Relaxed structures from a DFT study of Ga on In's site in InN (P63mc)

They can include metastable forms and reference structures, such as a clean host or a free molecule. Learned potentials proposed many of the starting structures, and made any amorphous part.

A periodic cell (GaIn35N36), relaxed in r2SCAN:
72
Lattice="10.6423 0 0 5.3212 9.2165 0 0 0 11.4437" pbc="T T T"
N 10.645 2.048 1.978
N 3.553 2.048 2.153
N 7.098 2.049 2.153
N 5.324 5.121 2.166
N 8.87 5.12 2.152
N 12.421 5.12 2.15
N 7.097 8.191 2.151
N 10.644 8.192 2.164
N 14.192 8.191 2.155
In 1.754 1.038 2.794
In 8.894 1.038 2.797
In 10.646 4.07 2.794
In 8.868 7.167 2.849
In 12.419 7.166 2.848
In 5.325 1.026 2.85
In 3.548 4.094 2.853
In 7.1 4.095 2.853
In 5.323 7.172 2.855
N 1.776 1.031 4.971
N 5.332 1.03 5.026
N 8.888 1.032 4.974
N 3.551 4.095 5.027
N 7.109 4.094 5.028
N 10.652 4.089 4.972
N 5.331 7.178 5.029
N 8.873 7.167 5.025
N 12.43 7.168 5.025
In 3.545 2.041 5.709
In 7.12 2.041 5.713
In 10.654 2.051 5.696
In 5.33 5.123 5.705
In 8.893 5.113 5.71
In 12.412 5.115 5.712
In 7.107 8.213 5.712
In 10.651 8.192 5.709
In 14.199 8.213 5.711
N 3.534 2.035 7.89
N 7.112 2.034 7.893
N 10.644 2.046 7.855
N 5.323 5.119 7.876
N 8.887 5.109 7.89
N 12.4 5.112 7.892
N 7.098 8.211 7.892
N 10.642 8.19 7.882
N 14.189 8.211 7.891
In 1.75 1.038 8.617
In 5.322 1.022 8.573
In 8.895 1.038 8.616
In 3.547 4.093 8.563
In 7.097 4.094 8.565
In 10.643 4.065 8.615
In 5.322 7.169 8.564
In 8.867 7.164 8.572
In 12.416 7.169 8.572
N 5.328 1.036 10.749
N 3.558 4.099 10.733
N 7.103 4.101 10.735
N 5.331 7.17 10.734
N 8.87 7.166 10.75
N 12.432 7.165 10.749
N 1.641 1.109 10.805
N 9.01 1.103 10.805
N 10.652 3.934 10.804
Ga 10.646 2.048 11.439
In 3.52 2.054 11.427
In 7.135 2.055 11.427
In 5.33 5.124 11.436
In 8.894 5.093 11.428
In 12.409 5.09 11.424
In 7.086 8.223 11.426
In 10.652 8.195 11.437
In 14.217 8.22 11.429

A periodic cell (GaIn35N36, charge +2), relaxed in r2SCAN:
72
Lattice="10.6423 0 0 5.3212 9.2165 0 0 0 11.4437" pbc="T T T"
In 5.325 5.067 0.029
In 8.86 5.187 0.002
In 12.421 5.176 0.002
In 10.648 8.19 0.023
In 3.702 2.167 0.084
In 6.972 2.166 0.072
Ga 10.632 2.339 0.172
N 10.633 2.14 2.076
N 7.067 8.21 2.134
N 14.208 8.203 2.141
N 3.537 2.039 2.176
N 7.099 2.042 2.17
N 5.315 5.08 2.189
N 8.842 5.156 2.156
N 12.427 5.153 2.156
N 10.64 8.201 2.18
In 1.726 1.032 2.824
In 8.9 1.028 2.824
In 5.318 1.006 2.916
In 3.517 4.111 2.903
In 7.112 4.11 2.904
In 10.633 4.181 2.858
In 5.319 7.149 2.861
In 8.843 7.201 2.86
In 12.43 7.195 2.866
N 1.76 1.033 4.981
N 8.88 1.03 4.98
N 10.64 4.154 5.001
N 5.324 7.152 5.019
N 8.86 7.191 5.024
N 12.425 7.188 5.03
N 5.322 1.05 5.073
N 3.528 4.084 5.06
N 7.113 4.082 5.062
In 10.64 2.1 5.633
In 3.514 2.037 5.745
In 7.13 2.035 5.749
In 5.32 5.105 5.707
In 12.408 5.147 5.738
In 8.874 5.151 5.736
In 7.082 8.206 5.702
In 10.642 8.192 5.717
In 14.206 8.205 5.701
N 10.628 2.132 7.761
N 5.314 5.066 7.873
N 8.866 5.142 7.913
N 12.401 5.137 7.917
N 7.065 8.194 7.876
N 10.636 8.192 7.886
N 14.206 8.188 7.875
N 3.49 2.008 7.956
N 7.142 2.005 7.958
In 1.643 1.028 8.523
In 5.315 1.012 8.546
In 8.985 1.019 8.534
In 7.104 4.088 8.547
In 5.315 7.117 8.545
In 3.524 4.088 8.55
In 10.631 4.103 8.594
In 8.849 7.199 8.563
In 12.422 7.196 8.561
N 9.83 0.816 10.608
N 0.807 0.856 10.604
N 5.332 1.021 10.737
N 3.512 4.087 10.73
N 7.133 4.091 10.725
N 5.331 7.011 10.707
N 8.836 7.25 10.746
N 12.453 7.242 10.746
N 10.639 4.077 10.805
In 14.307 8.138 11.433
In 6.985 8.166 11.421

A periodic cell (GaIn35N36, charge +1, atomic moments summing to 0.6 μB), relaxed in r2SCAN:
72
Lattice="10.6423 0 0 5.3212 9.2165 0 0 0 11.4437" pbc="T T T"
In 3.636 2.096 0.039
In 7.076 2.083 0.026
In 5.328 5.046 0.029
In 8.851 5.174 0.001
In 12.43 5.161 0.003
In 10.645 8.198 0.018
Ga 10.625 2.33 0.172
N 10.633 2.138 2.08
N 7.069 8.211 2.138
N 14.205 8.21 2.146
N 3.539 2.052 2.168
N 7.097 2.053 2.166
N 5.317 5.093 2.19
N 8.846 5.158 2.16
N 12.427 5.156 2.162
N 10.638 8.207 2.179
In 1.739 1.038 2.816
In 8.888 1.038 2.824
In 5.32 1.025 2.89
In 3.523 4.108 2.892
In 7.107 4.106 2.89
In 10.634 4.179 2.858
In 5.317 7.156 2.857
In 8.845 7.203 2.859
In 12.427 7.2 2.863
N 1.761 1.036 4.978
N 8.88 1.034 4.983
N 10.64 4.152 5.005
N 5.321 7.16 5.02
N 8.86 7.193 5.026
N 12.425 7.191 5.03
N 5.32 1.051 5.057
N 3.53 4.092 5.057
N 7.112 4.093 5.055
In 10.642 2.097 5.643
In 3.52 2.042 5.737
In 7.122 2.044 5.736
In 5.322 5.112 5.711
In 12.411 5.149 5.739
In 8.872 5.152 5.738
In 7.081 8.211 5.706
In 10.642 8.201 5.715
In 14.205 8.21 5.709
N 10.63 2.123 7.772
N 3.496 2.016 7.939
N 7.132 2.019 7.934
N 5.314 5.078 7.877
N 8.866 5.141 7.915
N 12.403 5.137 7.917
N 7.066 8.2 7.879
N 10.636 8.197 7.884
N 14.203 8.197 7.882
In 1.659 1.035 8.548
In 5.316 1.02 8.559
In 8.962 1.033 8.554
In 3.529 4.089 8.564
In 7.099 4.091 8.566
In 10.632 4.1 8.598
In 5.313 7.127 8.564
In 8.85 7.201 8.568
In 12.419 7.197 8.568
N 0.801 0.848 10.606
N 9.824 0.819 10.608
N 5.34 1.02 10.738
N 3.52 4.072 10.74
N 7.131 4.076 10.738
N 5.325 7.015 10.726
N 8.839 7.234 10.748
N 10.637 4.071 10.809
N 12.442 7.222 10.75
In 6.996 8.172 11.42
In 14.287 8.154 11.431

A periodic cell (GaIn69N70), relaxed in r2SCAN:
140
Lattice="10.6423 6.1444 -5.7219 3.5474 12.2887 5.7219 12.4161 -3.0722 5.7219" pbc="T T T"
N 10.642 8.193 -3.741
N 8.874 5.124 -3.57
N 12.415 5.121 -3.572
In 7.098 4.101 -2.883
In 10.643 4.093 -2.878
In 8.894 7.184 -2.919
In 12.391 7.182 -2.923
N 1.631 1.104 -0.652
N 7.096 4.097 -0.712
N 10.646 4.092 -0.707
N 14.2 4.096 -0.705
N 17.773 4.104 -0.702
N 8.878 7.173 -0.74
N 12.406 7.173 -0.743
N 15.963 7.166 -0.713
N 10.641 10.229 -0.743
N 14.191 10.241 -0.712
N 12.414 13.313 -0.713
In 7.078 2.048 -0.023
In 10.641 2.044 -0.009
In 14.185 2.046 -0.008
In 3.499 2.051 -0.022
In 5.319 5.119 -0.021
In 8.871 5.126 -0.03
In 12.42 5.128 -0.03
In 15.981 5.119 -0.017
In 19.561 5.126 -0.019
In 7.101 8.192 -0.03
In 10.642 8.193 -0.018
In 14.183 8.188 -0.032
In 17.738 8.19 -0.021
In 8.877 11.265 -0.03
In 12.409 11.261 -0.032
In 15.966 11.266 -0.022
In 14.188 14.339 -0.02
N 3.543 2.049 2.148
N 7.093 2.047 2.148
N 1.772 5.117 2.147
N 8.874 5.121 2.146
N 12.417 5.123 2.145
N 7.098 8.198 2.146
N 14.185 8.189 2.142
N 21.285 8.192 2.15
N 8.871 11.265 2.145
N 12.411 11.263 2.142
N 15.963 11.265 2.149
N 5.327 -1.026 2.156
N 10.654 2.037 2.167
N 14.174 2.036 2.168
N 17.735 2.048 2.152
N 5.322 5.122 2.15
N 15.962 5.117 2.156
N 19.516 5.123 2.151
N 10.642 8.193 2.152
N 17.733 8.19 2.151
N 19.513 11.264 2.15
N 10.638 14.338 2.156
N 14.185 14.335 2.151
N 17.738 14.34 2.15
In 5.316 1.025 2.838
In 8.866 1.025 2.842
In 15.962 1.024 2.842
In 3.548 4.097 2.839
In 7.098 4.097 2.837
In 10.648 4.092 2.839
In 14.185 4.09 2.841
In 17.742 4.097 2.839
In 23.057 7.141 2.799
In 5.323 7.171 2.837
In 8.868 7.168 2.843
In 12.416 7.168 2.846
In 15.958 7.168 2.844
In 19.508 7.171 2.844
In 7.093 10.248 2.839
In 10.641 10.242 2.846
In 14.186 10.239 2.832
In 17.738 10.239 2.838
In 21.287 10.24 2.844
In 8.861 13.313 2.841
In 12.413 13.309 2.844
In 15.962 13.314 2.838
In 19.509 13.312 2.846
In 17.738 16.388 2.844
In 12.414 0.992 2.881
N 8.869 1.024 5.011
N 15.962 1.023 5.011
N 7.098 4.094 5.009
N 10.654 4.067 5.014
N 14.178 4.064 5.015
N 17.739 4.096 5.01
N 5.321 7.172 5.009
N 8.865 7.166 5.014
N 12.416 7.164 5.019
N 15.958 7.162 5.019
N 19.509 7.174 5.015
N 3.548 10.241 5.011
N 10.639 10.242 5.019
N 14.185 10.238 5.004
N 17.739 10.238 5.008
N 21.29 10.25 5.017
N 7.076 10.265 5.013
N 8.835 13.318 5.015
N 12.408 13.31 5.019
N 15.962 13.315 5.008
N 19.513 13.313 5.021
N 23.083 13.34 5.02
N 10.784 -1.967 5.071
N 12.414 0.859 5.07
Ga 12.415 -1.025 5.711
In 10.662 2.008 5.701
In 14.168 2.004 5.699
In 8.877 5.11 5.701
In 12.417 5.112 5.706
In 15.955 5.106 5.698
In 7.09 8.205 5.701
In 10.639 8.191 5.708
In 14.188 8.196 5.715
In 17.733 8.194 5.713
In 5.296 11.302 5.7
In 8.862 11.269 5.707
In 12.418 11.261 5.715
In 15.962 11.264 5.689
In 19.507 11.262 5.714
In 23.066 11.281 5.704
In 21.291 14.341 5.704
In 24.862 14.377 5.704
N 15.962 11.264 7.848
N 12.417 5.127 7.878
N 15.961 5.12 7.87
N 10.641 8.193 7.88
N 14.192 8.212 7.891
N 17.733 8.209 7.888
N 12.433 11.258 7.89
N 19.492 11.258 7.89
In 14.187 4.092 8.56
In 12.42 7.176 8.57
In 15.962 7.167 8.564
In 10.65 10.242 8.57
In 14.217 10.257 8.605
In 17.708 10.255 8.603

A periodic cell (GaIn35N36), relaxed in HSE06:
72
Lattice="10.6423 0 0 5.3212 9.2165 0 0 0 11.4437" pbc="T T T"
Ga 10.648 2.05 0
N 10.645 2.046 1.994
N 3.551 2.048 2.155
N 7.097 2.047 2.154
N 5.324 5.118 2.163
N 8.87 5.118 2.153
N 12.42 5.118 2.154
N 7.096 8.189 2.152
N 10.645 8.19 2.163
N 14.193 8.189 2.154
In 1.758 1.032 2.801
In 5.323 1.024 2.848
In 8.889 1.033 2.802
In 10.645 4.073 2.803
In 8.868 7.165 2.847
In 12.421 7.165 2.848
In 3.549 4.094 2.852
In 7.098 4.093 2.851
In 5.324 7.168 2.851
N 1.774 1.031 4.982
N 5.33 1.03 5.023
N 8.885 1.031 4.983
N 3.553 4.098 5.026
N 7.107 4.097 5.025
N 10.651 4.09 4.983
N 5.33 7.176 5.024
N 8.875 7.17 5.023
N 12.427 7.169 5.023
In 3.546 2.046 5.708
In 7.114 2.046 5.709
In 10.651 2.051 5.7
In 5.331 5.124 5.705
In 8.887 5.118 5.708
In 12.415 5.118 5.709
In 7.104 8.208 5.709
In 10.651 8.196 5.708
In 14.199 8.207 5.708
N 3.536 2.037 7.89
N 7.111 2.037 7.891
N 10.644 2.045 7.858
N 5.324 5.118 7.875
N 8.886 5.11 7.89
N 12.404 5.11 7.891
N 7.098 8.207 7.89
N 10.645 8.19 7.881
N 14.191 8.207 7.889
In 1.75 1.037 8.609
In 5.323 1.022 8.57
In 8.895 1.036 8.609
In 3.549 4.094 8.565
In 7.097 4.094 8.566
In 10.644 4.064 8.609
In 5.323 7.167 8.565
In 8.87 7.166 8.57
In 12.418 7.166 8.57
N 5.328 1.034 10.745
N 3.558 4.101 10.734
N 7.102 4.101 10.734
N 5.33 7.17 10.734
N 8.871 7.168 10.746
N 12.43 7.168 10.746
N 1.652 1.106 10.8
N 9.005 1.102 10.8
N 10.653 3.946 10.8
In 3.526 2.06 11.431
In 7.132 2.058 11.43
In 5.33 5.125 11.433
In 8.887 5.095 11.429
In 12.416 5.094 11.43
In 7.083 8.22 11.429
In 10.651 8.197 11.437
In 14.218 8.218 11.43

A periodic cell (GaIn35N36, charge +2), relaxed in HSE06:
72
Lattice="10.6423 0 0 5.3212 9.2165 0 0 0 11.4437" pbc="T T T"
In 5.324 5.086 0.024
In 8.866 5.183 0.004
In 12.416 5.174 0.004
In 10.646 8.192 0.024
In 3.724 2.188 0.1
In 6.945 2.187 0.091
Ga 10.636 2.319 0.162
N 10.634 2.136 2.071
N 7.068 8.209 2.133
N 14.206 8.204 2.136
N 3.539 2.045 2.179
N 7.096 2.046 2.175
N 5.316 5.086 2.182
N 8.844 5.155 2.158
N 12.427 5.151 2.158
N 10.639 8.205 2.179
In 1.729 1.031 2.821
In 8.9 1.028 2.822
In 5.318 1.004 2.922
In 3.52 4.118 2.907
In 7.109 4.117 2.906
In 10.634 4.175 2.856
In 5.318 7.154 2.863
In 8.845 7.2 2.86
In 12.427 7.195 2.863
N 1.763 1.035 4.979
N 8.878 1.031 4.979
N 10.641 4.15 5.001
N 5.323 7.154 5.018
N 8.863 7.189 5.025
N 12.422 7.186 5.026
N 5.322 1.048 5.074
N 3.531 4.088 5.06
N 7.111 4.087 5.06
In 10.641 2.097 5.635
In 3.517 2.041 5.744
In 7.126 2.04 5.746
In 5.321 5.109 5.713
In 8.874 5.148 5.736
In 12.409 5.146 5.737
In 7.083 8.204 5.697
In 10.643 8.193 5.721
In 14.202 8.201 5.697
N 10.631 2.125 7.764
N 5.314 5.067 7.878
N 8.869 5.138 7.915
N 12.401 5.134 7.916
N 7.067 8.19 7.87
N 10.636 8.194 7.893
N 14.204 8.184 7.87
N 3.488 2.006 7.955
N 7.145 2.004 7.957
In 1.643 1.021 8.518
In 5.316 1.016 8.546
In 8.986 1.013 8.526
In 3.524 4.085 8.548
In 7.105 4.086 8.547
In 5.315 7.12 8.542
In 10.634 4.098 8.595
In 8.849 7.196 8.566
In 12.422 7.193 8.563
N 0.807 0.841 10.596
N 9.829 0.809 10.597
N 5.33 1.03 10.744
N 3.513 4.091 10.732
N 7.131 4.094 10.729
N 5.327 7.022 10.704
N 8.836 7.246 10.75
N 12.45 7.239 10.748
N 10.64 4.066 10.809
In 14.304 8.14 11.429
In 6.983 8.159 11.422

A periodic cell (GaIn35N36, charge +1, net moment 1 μB), relaxed in HSE06:
72
Lattice="10.6423 0 0 5.3212 9.2165 0 0 0 11.4437" pbc="T T T"
In 7.048 2.102 0.043
In 5.327 5.064 0.026
In 8.855 5.168 0.002
In 12.424 5.161 0.005
In 10.643 8.195 0.018
In 3.672 2.126 0.06
Ga 10.63 2.311 0.161
N 10.634 2.135 2.073
N 7.07 8.211 2.138
N 14.203 8.21 2.144
N 3.542 2.057 2.175
N 7.091 2.058 2.174
N 5.316 5.1 2.187
N 8.847 5.157 2.16
N 12.425 5.155 2.163
N 10.637 8.209 2.178
In 1.74 1.038 2.816
In 8.886 1.039 2.82
In 5.32 1.021 2.899
In 3.527 4.116 2.896
In 7.104 4.113 2.893
In 10.634 4.174 2.856
In 5.316 7.162 2.861
In 8.848 7.202 2.859
In 12.424 7.2 2.862
N 1.763 1.038 4.978
N 8.877 1.036 4.981
N 10.64 4.149 5.003
N 5.321 7.162 5.021
N 8.862 7.191 5.026
N 12.421 7.189 5.029
N 5.32 1.049 5.061
N 3.532 4.095 5.057
N 7.109 4.097 5.055
In 10.641 2.095 5.642
In 3.522 2.046 5.737
In 7.12 2.048 5.736
In 5.321 5.115 5.716
In 8.871 5.149 5.737
In 12.411 5.147 5.737
In 7.083 8.21 5.702
In 10.641 8.202 5.718
In 14.201 8.209 5.704
N 10.633 2.121 7.771
N 3.493 2.014 7.94
N 7.137 2.016 7.935
N 5.315 5.079 7.882
N 8.869 5.139 7.915
N 12.402 5.135 7.916
N 7.068 8.193 7.874
N 10.636 8.196 7.889
N 14.202 8.191 7.876
In 1.655 1.026 8.537
In 8.97 1.026 8.543
In 5.316 1.02 8.557
In 3.528 4.087 8.562
In 7.102 4.088 8.565
In 10.633 4.098 8.598
In 5.314 7.129 8.562
In 8.85 7.197 8.571
In 12.419 7.194 8.57
N 0.809 0.836 10.595
N 9.831 0.81 10.596
N 5.334 1.022 10.74
N 3.52 4.081 10.741
N 7.125 4.081 10.74
N 5.32 7.023 10.723
N 10.639 4.061 10.811
N 8.836 7.23 10.752
N 12.443 7.221 10.752
In 6.99 8.164 11.422
In 14.288 8.156 11.429

A periodic cell (GaIn35N36), relaxed in DD-RSH-CAM:
72
Lattice="10.6423 0 0 5.3212 9.2165 0 0 0 11.4437" pbc="T T T"
Ga 10.648 2.05 0
N 10.645 2.046 1.994
N 3.55 2.048 2.155
N 7.097 2.047 2.154
N 5.324 5.118 2.163
N 8.87 5.117 2.153
N 12.42 5.117 2.155
N 7.096 8.189 2.153
N 10.645 8.19 2.163
N 14.193 8.189 2.154
In 1.758 1.032 2.801
In 5.323 1.024 2.847
In 8.888 1.032 2.801
In 10.644 4.073 2.802
In 8.868 7.165 2.846
In 12.42 7.165 2.847
In 3.549 4.094 2.852
In 7.098 4.093 2.851
In 5.324 7.168 2.85
N 1.774 1.032 4.982
N 5.33 1.031 5.024
N 8.885 1.032 4.983
N 3.554 4.098 5.026
N 7.107 4.097 5.025
N 10.651 4.09 4.983
N 5.33 7.176 5.024
N 8.876 7.17 5.023
N 12.427 7.17 5.024
In 3.546 2.046 5.708
In 7.114 2.046 5.709
In 10.651 2.051 5.7
In 5.331 5.125 5.705
In 8.888 5.118 5.708
In 12.415 5.118 5.709
In 7.104 8.208 5.708
In 10.651 8.196 5.708
In 14.199 8.208 5.708
N 3.535 2.037 7.891
N 7.111 2.036 7.891
N 10.644 2.045 7.858
N 5.323 5.118 7.875
N 8.886 5.11 7.891
N 12.404 5.11 7.891
N 7.098 8.206 7.89
N 10.645 8.19 7.881
N 14.191 8.206 7.89
In 1.75 1.037 8.609
In 5.323 1.022 8.569
In 8.896 1.036 8.609
In 3.549 4.094 8.565
In 7.097 4.094 8.566
In 10.644 4.064 8.609
In 5.322 7.167 8.565
In 8.87 7.166 8.569
In 12.418 7.166 8.57
N 5.329 1.034 10.746
N 3.559 4.101 10.734
N 7.102 4.101 10.735
N 5.33 7.17 10.734
N 8.872 7.169 10.747
N 12.43 7.168 10.747
N 1.652 1.107 10.801
N 9.005 1.102 10.801
N 10.653 3.947 10.801
In 3.526 2.06 11.431
In 7.132 2.059 11.43
In 5.331 5.125 11.433
In 8.887 5.095 11.429
In 12.416 5.094 11.43
In 7.083 8.22 11.429
In 10.651 8.197 11.436
In 14.219 8.218 11.43

A periodic cell (GaIn35N36, charge +2), relaxed in DD-RSH-CAM:
72
Lattice="10.6423 0 0 5.3212 9.2165 0 0 0 11.4437" pbc="T T T"
In 5.324 5.087 0.024
In 8.866 5.182 0.004
In 12.416 5.173 0.004
In 10.646 8.193 0.024
In 3.721 2.186 0.099
In 6.949 2.184 0.09
Ga 10.636 2.316 0.16
N 10.634 2.137 2.071
N 7.068 8.209 2.134
N 14.206 8.204 2.137
N 3.539 2.045 2.18
N 7.095 2.047 2.177
N 5.316 5.087 2.184
N 8.843 5.156 2.159
N 12.427 5.151 2.159
N 10.638 8.205 2.18
In 1.729 1.032 2.819
In 8.899 1.028 2.82
In 5.318 1.004 2.921
In 3.521 4.118 2.907
In 7.109 4.117 2.907
In 10.633 4.175 2.855
In 5.318 7.155 2.862
In 8.846 7.2 2.86
In 12.427 7.196 2.862
N 1.764 1.035 4.978
N 8.878 1.032 4.979
N 10.641 4.15 5
N 5.323 7.154 5.018
N 8.863 7.189 5.025
N 12.422 7.186 5.027
N 5.322 1.048 5.075
N 3.531 4.089 5.062
N 7.112 4.087 5.062
In 10.641 2.097 5.633
In 3.518 2.041 5.743
In 7.127 2.04 5.746
In 5.321 5.109 5.714
In 8.874 5.149 5.736
In 12.408 5.146 5.737
In 7.083 8.204 5.697
In 10.643 8.193 5.721
In 14.202 8.201 5.697
N 10.63 2.126 7.761
N 5.314 5.066 7.879
N 8.869 5.138 7.916
N 12.401 5.133 7.918
N 7.067 8.189 7.869
N 10.636 8.193 7.893
N 14.204 8.183 7.869
N 3.487 2.005 7.955
N 7.145 2.004 7.957
In 1.64 1.02 8.516
In 5.316 1.016 8.547
In 8.989 1.012 8.524
In 3.524 4.084 8.55
In 7.105 4.085 8.548
In 5.315 7.121 8.542
In 10.633 4.097 8.595
In 8.849 7.196 8.566
In 12.422 7.193 8.563
N 0.808 0.842 10.595
N 9.829 0.809 10.596
N 5.331 1.03 10.744
N 3.515 4.092 10.733
N 7.13 4.095 10.731
N 5.327 7.022 10.704
N 12.45 7.24 10.749
N 10.64 4.066 10.81
N 8.836 7.246 10.751
In 14.306 8.141 11.428
In 6.981 8.16 11.421

A periodic cell (GaIn35N36, charge +1, net moment 1 μB), relaxed in DD-RSH-CAM:
72
Lattice="10.6423 0 0 5.3212 9.2165 0 0 0 11.4437" pbc="T T T"
In 7.039 2.112 0.049
In 5.327 5.064 0.026
In 8.857 5.171 0.002
In 12.423 5.161 0.004
In 10.643 8.194 0.018
In 3.679 2.132 0.064
Ga 10.628 2.31 0.161
N 10.633 2.136 2.074
N 7.07 8.211 2.138
N 14.203 8.21 2.144
N 3.542 2.055 2.177
N 7.093 2.056 2.176
N 5.317 5.099 2.188
N 8.846 5.157 2.16
N 12.426 5.155 2.163
N 10.637 8.209 2.178
In 1.738 1.038 2.816
In 8.888 1.038 2.821
In 5.32 1.02 2.902
In 3.526 4.116 2.897
In 7.105 4.114 2.894
In 10.634 4.175 2.855
In 5.316 7.161 2.861
In 8.848 7.202 2.858
In 12.424 7.199 2.861
N 1.763 1.038 4.978
N 8.877 1.036 4.982
N 10.641 4.15 5.003
N 5.321 7.162 5.021
N 8.862 7.191 5.026
N 12.421 7.189 5.029
N 5.321 1.05 5.064
N 3.532 4.095 5.058
N 7.109 4.096 5.056
In 10.641 2.096 5.639
In 3.521 2.046 5.739
In 7.121 2.047 5.738
In 5.321 5.115 5.715
In 8.871 5.149 5.736
In 12.411 5.147 5.737
In 7.083 8.21 5.701
In 10.642 8.202 5.718
In 14.201 8.208 5.702
N 10.633 2.124 7.767
N 3.49 2.013 7.944
N 7.139 2.015 7.94
N 5.315 5.077 7.882
N 8.869 5.139 7.915
N 12.402 5.135 7.916
N 7.067 8.192 7.873
N 10.636 8.195 7.889
N 14.202 8.189 7.875
In 1.649 1.024 8.533
In 8.976 1.023 8.536
In 5.316 1.019 8.556
In 3.527 4.087 8.561
In 7.103 4.089 8.563
In 10.633 4.098 8.598
In 5.314 7.128 8.56
In 8.85 7.197 8.571
In 12.419 7.194 8.569
N 0.805 0.836 10.595
N 9.827 0.811 10.596
N 5.337 1.021 10.741
N 3.52 4.082 10.74
N 7.127 4.084 10.739
N 5.321 7.02 10.721
N 10.639 4.061 10.812
N 8.835 7.233 10.752
N 12.444 7.223 10.752
In 6.985 8.162 11.421
In 14.293 8.151 11.43
